Relaxed structures: HfZrPt2Ga4

Hydrostatic pressure was applied to HfZrPt2Ga4. The atoms and the lattice relaxed at each pressure.

HfZrPt2Ga4 (Amm2), at 4 GPa, relaxed in r2SCAN:
{"group": "Amm2", "cell": {"a": 6.341, "b": 4.205, "c": 9.765}, "sites": [["Ga", "4c", 0.2015, 0, 0.6237], ["Ga", "4c", 0.2991, 0, 0.3761], ["Hf", "2b", 0.5, 0, 0.0798], ["Pt", "2a", 0, 0, 0.2069], ["Pt", "2b", 0.5, 0, 0.7933], ["Zr", "2a", 0, 0, 0.9205]]}

HfZrPt2Ga4 (Amm2), at 4 GPa, relaxed in PBEsol:
{"group": "Amm2", "cell": {"a": 6.291, "b": 4.193, "c": 9.722}, "sites": [["Ga", "4c", 0.2021, 0, 0.6235], ["Ga", "4c", 0.2982, 0, 0.3763], ["Hf", "2b", 0.5, 0, 0.0811], ["Pt", "2a", 0, 0, 0.2052], ["Pt", "2b", 0.5, 0, 0.795], ["Zr", "2a", 0, 0, 0.9191]]}

HfZrPt2Ga4 (Amm2), at 8 GPa, relaxed in r2SCAN:
{"group": "Amm2", "cell": {"a": 6.278, "b": 4.183, "c": 9.702}, "sites": [["Ga", "4c", 0.2015, 0, 0.6232], ["Ga", "4c", 0.2991, 0, 0.3766], ["Hf", "2b", 0.5, 0, 0.0805], ["Pt", "2a", 0, 0, 0.2064], ["Pt", "2b", 0.5, 0, 0.7938], ["Zr", "2a", 0, 0, 0.9199]]}

HfZrPt2Ga4 (Amm2), at 8 GPa, relaxed in PBEsol:
{"group": "Amm2", "cell": {"a": 6.228, "b": 4.171, "c": 9.659}, "sites": [["Ga", "4c", 0.2021, 0, 0.623], ["Ga", "4c", 0.2982, 0, 0.3768], ["Hf", "2b", 0.5, 0, 0.0817], ["Pt", "2a", 0, 0, 0.2047], ["Pt", "2b", 0.5, 0, 0.7954], ["Zr", "2a", 0, 0, 0.9186]]}

HfZrPt2Ga4 (Amm2), at 12 GPa, relaxed in r2SCAN:
{"group": "Amm2", "cell": {"a": 6.222, "b": 4.162, "c": 9.644}, "sites": [["Ga", "4c", 0.2016, 0, 0.6227], ["Ga", "4c", 0.299, 0, 0.377], ["Hf", "2b", 0.5, 0, 0.081], ["Pt", "2a", 0, 0, 0.2059], ["Pt", "2b", 0.5, 0, 0.7942], ["Zr", "2a", 0, 0, 0.9194]]}

HfZrPt2Ga4 (Amm2), at 12 GPa, relaxed in PBEsol:
{"group": "Amm2", "cell": {"a": 6.174, "b": 4.15, "c": 9.604}, "sites": [["Ga", "4c", 0.2021, 0, 0.6226], ["Ga", "4c", 0.2981, 0, 0.3772], ["Hf", "2b", 0.5, 0, 0.0822], ["Pt", "2a", 0, 0, 0.2043], ["Pt", "2b", 0.5, 0, 0.7958], ["Zr", "2a", 0, 0, 0.9181]]}

HfZrPt2Ga4 (Amm2), at 16 GPa, relaxed in r2SCAN:
{"group": "Amm2", "cell": {"a": 6.172, "b": 4.143, "c": 9.592}, "sites": [["Ga", "4c", 0.2016, 0, 0.6224], ["Ga", "4c", 0.299, 0, 0.3774], ["Hf", "2b", 0.5, 0, 0.0814], ["Pt", "2a", 0, 0, 0.2055], ["Pt", "2b", 0.5, 0, 0.7946], ["Zr", "2a", 0, 0, 0.919]]}

HfZrPt2Ga4 (Amm2), at 16 GPa, relaxed in PBEsol:
{"group": "Amm2", "cell": {"a": 6.123, "b": 4.131, "c": 9.553}, "sites": [["Ga", "4c", 0.2022, 0, 0.6222], ["Ga", "4c", 0.2981, 0, 0.3776], ["Hf", "2b", 0.5, 0, 0.0826], ["Pt", "2a", 0, 0, 0.204], ["Pt", "2b", 0.5, 0, 0.7961], ["Zr", "2a", 0, 0, 0.9177]]}

HfZrPt2Ga4 (Amm2), at 16 GPa, relaxed in HSE06:
{"group": "Amm2", "cell": {"a": 6.173, "b": 4.15, "c": 9.595}, "sites": [["Ga", "4c", 0.2021, 0, 0.6235], ["Ga", "4c", 0.2978, 0, 0.3765], ["Hf", "2b", 0.5, 0, 0.0817], ["Pt", "2a", 0, 0, 0.204], ["Pt", "2b", 0.5, 0, 0.7959], ["Zr", "2a", 0, 0, 0.9186]]}
